Relaxed structures: Ti

In pure Ti, every Ti atom was replaced by Nb, Hf or Ta. Each began in the structure of Ti, and the atoms and the lattice relaxed within its symmetry.

Ti (R-3m), relaxed in r2SCAN-L (VASP):
{"group": "R-3m", "cell": {"a": 2.923, "c": 21.075}, "sites": [["Ti", "3a", 0, 0, 0], ["Ti", "6c", 0, 0, 0.2229]]}

Nb (R-3m), unstable to distortion according to a learned potential, relaxed in r2SCAN (VASP):
{"group": "R-3m", "cell": {"a": 2.855, "c": 23.618}, "sites": [["Nb", "3a", 0, 0, 0], ["Nb", "6c", 0, 0, 0.2223]]}

Nb (R-3m), unstable to distortion according to a learned potential, relaxed in PBEsol (VASP):
{"group": "R-3m", "cell": {"a": 2.826, "c": 23.397}, "sites": [["Nb", "3a", 0, 0, 0], ["Nb", "6c", 0, 0, 0.2223]]}

Nb (R-3m), unstable to distortion according to a learned potential, relaxed in r2SCAN-L (VASP):
{"group": "R-3m", "cell": {"a": 2.869, "c": 23.568}, "sites": [["Nb", "3a", 0, 0, 0], ["Nb", "6c", 0, 0, 0.2223]]}

Hf (R-3m), relaxed in r2SCAN (VASP):
{"group": "R-3m", "cell": {"a": 3.184, "c": 22.879}, "sites": [["Hf", "3a", 0, 0, 0], ["Hf", "6c", 0, 0, 0.2226]]}

Hf (R-3m), relaxed in PBEsol (VASP):
{"group": "R-3m", "cell": {"a": 3.148, "c": 22.644}, "sites": [["Hf", "3a", 0, 0, 0], ["Hf", "6c", 0, 0, 0.2227]]}

Hf (R-3m), relaxed in r2SCAN-L (VASP):
{"group": "R-3m", "cell": {"a": 3.186, "c": 22.949}, "sites": [["Hf", "3a", 0, 0, 0], ["Hf", "6c", 0, 0, 0.2226]]}

Ta (R-3m), unstable to distortion according to a learned potential, relaxed in r2SCAN (VASP):
{"group": "R-3m", "cell": {"a": 2.906, "c": 22.867}, "sites": [["Ta", "3a", 0, 0, 0], ["Ta", "6c", 0, 0, 0.2222]]}

Ta (R-3m), unstable to distortion according to a learned potential, relaxed in PBEsol (VASP):
{"group": "R-3m", "cell": {"a": 2.876, "c": 22.811}, "sites": [["Ta", "3a", 0, 0, 0], ["Ta", "6c", 0, 0, 0.2223]]}

Ta (R-3m), unstable to distortion according to a learned potential, relaxed in r2SCAN-L (VASP):
{"group": "R-3m", "cell": {"a": 2.917, "c": 22.827}, "sites": [["Ta", "3a", 0, 0, 0], ["Ta", "6c", 0, 0, 0.2222]]}
